Relaxed structures: InAl5As6

In InAl5As6, one As atom in 12 (site 2 of 3) was replaced by C, S or Se. All runs used one cell of 24 atoms, in which the atoms and the lattice relaxed.

InAl5As6 (P-4m2), relaxed in r2SCAN (VASP):
{"group": "P-4m2", "cell": {"a": 4.063, "c": 17.243}, "sites": [["Al", "1a", 0, 0, 0], ["Al", "2e", 0, 0, 0.3253], ["Al", "2f", 0.5, 0.5, 0.1626], ["As", "2g", 0, 0.5, 0.2439], ["As", "2g", 0, 0.5, 0.5947], ["As", "2g", 0, 0.5, 0.9187], ["In", "1c", 0.5, 0.5, 0.5]]}

InAl5As6 (P-4m2), relaxed in PBEsol (VASP):
{"group": "P-4m2", "cell": {"a": 4.066, "c": 17.222}, "sites": [["Al", "1a", 0, 0, 0], ["Al", "2e", 0, 0, 0.3256], ["Al", "2f", 0.5, 0.5, 0.1627], ["As", "2g", 0, 0.5, 0.2442], ["As", "2g", 0, 0.5, 0.5942], ["As", "2g", 0, 0.5, 0.9187], ["In", "1c", 0.5, 0.5, 0.5]]}

C substituting for As (site 2 of 3) in InAl5As6 (P-4m2), 1 in 12, spin-polarized, relaxed in r2SCAN (VASP):
24
Lattice="-4.0063 4.0031 0 -4.0063 -4.0031 0 4.0063 0 16.843" pbc="T T T"
As -4.006 -2.002 1.148
As -4.006 2.002 1.148
Al -2.003 -2.055 2.56
Al -2.003 2.055 2.56
As -2.003 0 3.95
As -6.009 0 4.044
Al -3.977 0 5.414
Al -0.029 0 5.414
As -4.006 -2.002 6.82
As -4.006 2.002 6.82
In -2.003 -2.039 8.475
In -2.003 2.039 8.475
As -2.003 0 10.081
As 2.003 0 10.185
Al -3.951 0 11.545
Al -0.055 0 11.545
As 0 -2.002 12.96
As 0 2.002 12.96
Al -2.003 -2.31 14.401
Al -2.003 2.31 14.401
As -2.003 0 15.477
C 2.003 0 15.475
Al 0.31 0 16.55
Al 3.697 0 16.55

C substituting for As (site 2 of 3) in InAl5As6 (P-4m2), 1 in 12, spin-polarized, relaxed in PBEsol (VASP):
24
Lattice="-4.0081 4.0099 0 -4.0081 -4.0099 0 4.0081 0 16.7938" pbc="T T T"
As -4.008 -2.005 1.132
As -4.008 2.005 1.132
Al -2.004 -2.065 2.546
Al -2.004 2.065 2.546
As -2.004 0 3.925
As -6.012 0 4.039
Al -3.972 0 5.403
Al -0.037 0 5.403
As -4.008 -2.005 6.809
As -4.008 2.005 6.809
In -2.004 -2.051 8.457
In -2.004 2.051 8.457
As -2.004 0 10.037
As 2.004 0 10.162
Al -3.945 0 11.515
Al -0.063 0 11.515
As 0 -2.005 12.93
As 0 2.005 12.93
Al -2.004 -2.314 14.367
Al -2.004 2.314 14.367
As -2.004 0 15.43
C 2.004 0 15.427
Al 0.31 0 16.492
Al 3.698 0 16.492

S substituting for As (site 2 of 3) in InAl5As6 (P-4m2), 1 in 12, relaxed in r2SCAN (VASP):
24
Lattice="-4.0705 4.0585 0 -4.0705 -4.0585 0 4.0705 0 17.0399" pbc="T T T"
As -4.07 -2.029 1.325
As -4.07 2.029 1.325
Al -2.035 -2.044 2.732
Al -2.035 2.044 2.732
As -6.106 0 4.132
As -2.035 0 4.107
Al -4.063 0 5.522
Al -0.007 0 5.522
As -4.07 -2.029 6.901
As -4.07 2.029 6.901
In -2.035 -2.041 8.53
In -2.035 2.041 8.53
As -2.035 0 10.158
As 2.035 0 10.191
Al -4.054 0 11.533
Al -0.016 0 11.533
As 0 -2.029 12.952
As 0 2.029 12.952
Al -2.035 -2.038 14.302
Al -2.035 2.038 14.302
As -2.035 0 15.657
S 2.035 0 15.661
Al -4.073 0 17.009
Al 0.003 0 17.009

S substituting for As (site 2 of 3) in InAl5As6 (P-4m2), 1 in 12, relaxed in PBEsol (VASP):
24
Lattice="-4.0756 4.0634 0 -4.0756 -4.0634 0 4.0756 0 17.0032" pbc="T T T"
As -4.076 -2.032 1.323
As -4.076 2.032 1.323
Al -2.038 -2.052 2.727
Al -2.038 2.052 2.727
As -6.113 0 4.133
As -2.038 0 4.095
Al -4.064 0 5.514
Al -0.011 0 5.514
As -4.076 -2.032 6.895
As -4.076 2.032 6.895
In -2.038 -2.047 8.512
In -2.038 2.047 8.512
As -2.038 0 10.122
As 2.038 0 10.168
Al -4.054 0 11.504
Al -0.022 0 11.504
As 0 -2.032 12.921
As 0 2.032 12.921
Al -2.038 -2.046 14.273
Al -2.038 2.046 14.273
As -2.038 0 15.623
S 2.038 0 15.626
Al 0.009 0 16.969
Al 4.067 0 16.969

Se substituting for As (site 2 of 3) in InAl5As6 (P-4m2), 1 in 12, relaxed in r2SCAN (VASP):
24
Lattice="-4.0813 4.0691 0 -4.0813 -4.0691 0 4.0813 0 17.162" pbc="T T T"
Al -8.105 0 0.046
Al -4.139 0 0.046
As -4.081 -2.035 1.391
As -4.081 2.035 1.391
Al -2.041 -2.036 2.795
Al -2.041 2.036 2.795
As -6.122 0 4.179
As -2.041 0 4.177
Al -4.081 0 5.576
Al 0 0 5.576
As -4.081 -2.035 6.951
As -4.081 2.035 6.951
In -2.041 -2.037 8.575
In -2.041 2.037 8.575
As -2.041 0 10.214
As 2.041 0 10.22
Al -4.079 0 11.571
Al -0.003 0 11.571
As 0 -2.035 12.989
As 0 2.035 12.989
Al -2.041 -1.982 14.331
Al -2.041 1.982 14.331
As -2.041 0 15.771
Se 2.041 0 15.772

Se substituting for As (site 2 of 3) in InAl5As6 (P-4m2), 1 in 12, relaxed in PBEsol (VASP):
24
Lattice="-4.0841 4.0719 0 -4.0841 -4.0719 0 4.0841 0 17.1414" pbc="T T T"
Al -8.114 0 0.046
Al -4.138 0 0.046
As -4.084 -2.036 1.394
As -4.084 2.036 1.394
Al -2.042 -2.04 2.795
Al -2.042 2.04 2.795
As -6.126 0 4.183
As -2.042 0 4.177
Al -4.083 0 5.575
Al -0.001 0 5.575
As -4.084 -2.036 6.951
As -4.084 2.036 6.951
In -2.042 -2.04 8.564
In -2.042 2.04 8.564
As -2.042 0 10.188
As 2.042 0 10.199
Al -4.079 0 11.549
Al -0.005 0 11.549
As 0 -2.036 12.966
As 0 2.036 12.966
Al -2.042 -1.986 14.311
Al -2.042 1.986 14.311
As -2.042 0 15.751
Se 2.042 0 15.752
